Relaxed structures: Na2TaNbO6

Hydrostatic pressure was applied to Na2TaNbO6. The atoms and the lattice relaxed at each pressure.

Na2TaNbO6 (Pmm2), unstable to distortion according to a learned potential, relaxed in r2SCAN (VASP):
{"group": "Pmm2", "cell": {"a": 3.93, "b": 7.861, "c": 4.009}, "sites": [["Na", "2h", 0.5, 0.2514, 0.4545], ["Nb", "1b", 0, 0.5, 0.9914], ["O", "1a", 0, 0, 0.5291], ["O", "1b", 0, 0.5, 0.5312], ["O", "1c", 0.5, 0, 0.0411], ["O", "1d", 0.5, 0.5, 0.0436], ["O", "2g", 0, 0.2503, 0.0425], ["Ta", "1a", 0, 0, 0]]}

Na2TaNbO6 (Pmm2), unstable to distortion according to a learned potential, relaxed in LAK (VASP):
{"group": "Pmm2", "cell": {"a": 3.953, "b": 7.907, "c": 4.108}, "sites": [["Na", "2h", 0.5, 0.2467, 0.4232], ["Nb", "1b", 0, 0.5, 0.9913], ["O", "1a", 0, 0, 0.5381], ["O", "1b", 0, 0.5, 0.5413], ["O", "1c", 0.5, 0, 0.0482], ["O", "1d", 0.5, 0.5, 0.0637], ["O", "2g", 0, 0.248, 0.0552], ["Ta", "1a", 0, 0, 0.991]]}

Na2TaNbO6 (Pmm2), at 3 GPa, relaxed in r2SCAN (VASP):
{"group": "Pmm2", "cell": {"a": 3.915, "b": 7.831, "c": 3.971}, "sites": [["Na", "2h", 0.5, 0.2519, 0.466], ["Nb", "1b", 0, 0.5, 0.9923], ["O", "1a", 0, 0, 0.5247], ["O", "1b", 0, 0.5, 0.5262], ["O", "1c", 0.5, 0, 0.0365], ["O", "1d", 0.5, 0.5, 0.04], ["O", "2g", 0, 0.2505, 0.0384], ["Ta", "1a", 0, 0, 0.0019]]}

Na2TaNbO6 (Pmm2), at 3 GPa, relaxed in PBEsol (VASP):
{"group": "Pmm2", "cell": {"a": 3.916, "b": 7.831, "c": 3.957}, "sites": [["Na", "2h", 0.5, 0.2517, 0.4749], ["Nb", "1b", 0, 0.5, 0.9937], ["O", "1a", 0, 0, 0.5223], ["O", "1b", 0, 0.5, 0.523], ["O", "1c", 0.5, 0, 0.0327], ["O", "1d", 0.5, 0.5, 0.0355], ["O", "2g", 0, 0.2506, 0.0345], ["Ta", "1a", 0, 0, 0.0044]]}

Na2TaNbO6 (Pmm2), at 3 GPa, relaxed in LAK (VASP):
{"group": "Pmm2", "cell": {"a": 3.939, "b": 7.878, "c": 4.054}, "sites": [["Na", "2h", 0.5, 0.2491, 0.4386], ["Nb", "1b", 0, 0.5, 0.9916], ["O", "1a", 0, 0, 0.5318], ["O", "1b", 0, 0.5, 0.5339], ["O", "1c", 0.5, 0, 0.0434], ["O", "1d", 0.5, 0.5, 0.0584], ["O", "2g", 0, 0.2483, 0.0506], ["Ta", "1a", 0, 0, 0.9928]]}

Na2TaNbO6 (Pmm2), at 6 GPa, relaxed in r2SCAN (VASP):
{"group": "Pmm2", "cell": {"a": 3.899, "b": 7.798, "c": 3.945}, "sites": [["Na", "2h", 0.5, 0.251, 0.4713], ["Nb", "1b", 0, 0.5, 0.9929], ["O", "1a", 0, 0, 0.5221], ["O", "1b", 0, 0.5, 0.5236], ["O", "1c", 0.5, 0, 0.034], ["O", "1d", 0.5, 0.5, 0.039], ["O", "2g", 0, 0.2504, 0.0368], ["Ta", "1a", 0, 0, 0.0025]]}

Na2TaNbO6 (Pmm2), at 6 GPa, relaxed in PBEsol (VASP):
{"group": "Pmm2", "cell": {"a": 3.899, "b": 7.796, "c": 3.934}, "sites": [["Na", "2h", 0.5, 0.2519, 0.4781], ["Nb", "1b", 0, 0.5, 0.9939], ["O", "1a", 0, 0, 0.5207], ["O", "1b", 0, 0.5, 0.5207], ["O", "1c", 0.5, 0, 0.0317], ["O", "1d", 0.5, 0.5, 0.0347], ["O", "2g", 0, 0.2507, 0.0338], ["Ta", "1a", 0, 0, 0.0049]]}

Na2TaNbO6 (Pmm2), at 6 GPa, relaxed in LAK (VASP):
{"group": "Pmm2", "cell": {"a": 3.923, "b": 7.846, "c": 4.02}, "sites": [["Na", "2h", 0.5, 0.2478, 0.4427], ["Nb", "1b", 0, 0.5, 0.9927], ["O", "1a", 0, 0, 0.5281], ["O", "1b", 0, 0.5, 0.5315], ["O", "1c", 0.5, 0, 0.0414], ["O", "1d", 0.5, 0.5, 0.0587], ["O", "2g", 0, 0.2483, 0.0497], ["Ta", "1a", 0, 0, 0.9933]]}

Na2TaNbO6 (Pmm2), at 9 GPa, relaxed in r2SCAN (VASP):
{"group": "Pmm2", "cell": {"a": 3.883, "b": 7.765, "c": 3.926}, "sites": [["Na", "2h", 0.5, 0.2507, 0.4719], ["Nb", "1b", 0, 0.5, 0.9933], ["O", "1a", 0, 0, 0.5209], ["O", "1b", 0, 0.5, 0.5222], ["O", "1c", 0.5, 0, 0.0338], ["O", "1d", 0.5, 0.5, 0.0396], ["O", "2g", 0, 0.2505, 0.0371], ["Ta", "1a", 0, 0, 0.0026]]}

Na2TaNbO6 (Pmm2), at 9 GPa, relaxed in PBEsol (VASP):
{"group": "Pmm2", "cell": {"a": 3.882, "b": 7.762, "c": 3.915}, "sites": [["Na", "2h", 0.5, 0.252, 0.48], ["Nb", "1b", 0, 0.5, 0.9938], ["O", "1a", 0, 0, 0.5196], ["O", "1b", 0, 0.5, 0.5189], ["O", "1c", 0.5, 0, 0.0313], ["O", "1d", 0.5, 0.5, 0.0345], ["O", "2g", 0, 0.2507, 0.0337], ["Ta", "1a", 0, 0, 0.0049]]}

Na2TaNbO6 (Pmm2), at 9 GPa, relaxed in LAK (VASP):
{"group": "Pmm2", "cell": {"a": 3.906, "b": 7.817, "c": 3.991}, "sites": [["Na", "2h", 0.5, 0.2477, 0.4484], ["Nb", "1b", 0, 0.5, 0.9935], ["O", "1a", 0, 0, 0.5244], ["O", "1b", 0, 0.5, 0.529], ["O", "1c", 0.5, 0, 0.0388], ["O", "1d", 0.5, 0.5, 0.0589], ["O", "2g", 0, 0.2483, 0.0478], ["Ta", "1a", 0, 0, 0.9934]]}

Na2TaNbO6 (Pmm2), at 12 GPa, relaxed in r2SCAN (VASP):
{"group": "Pmm2", "cell": {"a": 3.867, "b": 7.734, "c": 3.908}, "sites": [["Na", "2h", 0.5, 0.2506, 0.4731], ["Nb", "1b", 0, 0.5, 0.9932], ["O", "1a", 0, 0, 0.5198], ["O", "1b", 0, 0.5, 0.5207], ["O", "1c", 0.5, 0, 0.0337], ["O", "1d", 0.5, 0.5, 0.0398], ["O", "2g", 0, 0.2505, 0.0373], ["Ta", "1a", 0, 0, 0.0025]]}

Na2TaNbO6 (Pmm2), at 12 GPa, relaxed in PBEsol (VASP):
{"group": "Pmm2", "cell": {"a": 3.866, "b": 7.729, "c": 3.898}, "sites": [["Na", "2h", 0.5, 0.2521, 0.4808], ["Nb", "1b", 0, 0.5, 0.9934], ["O", "1a", 0, 0, 0.5187], ["O", "1b", 0, 0.5, 0.5175], ["O", "1c", 0.5, 0, 0.0317], ["O", "1d", 0.5, 0.5, 0.0347], ["O", "2g", 0, 0.2508, 0.0342], ["Ta", "1a", 0, 0, 0.0044]]}

Na2TaNbO6 (Pmm2), at 12 GPa, relaxed in LAK (VASP):
{"group": "Pmm2", "cell": {"a": 3.889, "b": 7.787, "c": 3.97}, "sites": [["Na", "2h", 0.5, 0.2481, 0.4502], ["Nb", "1b", 0, 0.5, 0.9936], ["O", "1a", 0, 0, 0.5224], ["O", "1b", 0, 0.5, 0.5274], ["O", "1c", 0.5, 0, 0.0382], ["O", "1d", 0.5, 0.5, 0.0599], ["O", "2g", 0, 0.2484, 0.0475], ["Ta", "1a", 0, 0, 0.9934]]}
